Relaxed structures: Al5P3As2

In Al5P3As2, every As atom was replaced by N or Sb. Each began in the structure of Al5P3As2, and the atoms and the lattice relaxed within its symmetry.

Al5P3Sb2 (R3m), held on the lattice of Al5P3As2, relaxed in PBE (VASP):
{"group": "R3m", "cell": {"a": 3.956, "c": 48.461}, "sites": [["Al", "3a", 0, 0, 0.1971], ["Al", "3a", 0, 0, 0.3945], ["Al", "3a", 0, 0, 0.6057], ["Al", "3a", 0, 0, 0.8031], ["Al", "3a", 0, 0, 0], ["P", "3a", 0, 0, 0.0478], ["P", "3a", 0, 0, 0.6533], ["P", "3a", 0, 0, 0.8507], ["Sb", "3a", 0, 0, 0.2503], ["Sb", "3a", 0, 0, 0.4476]]}
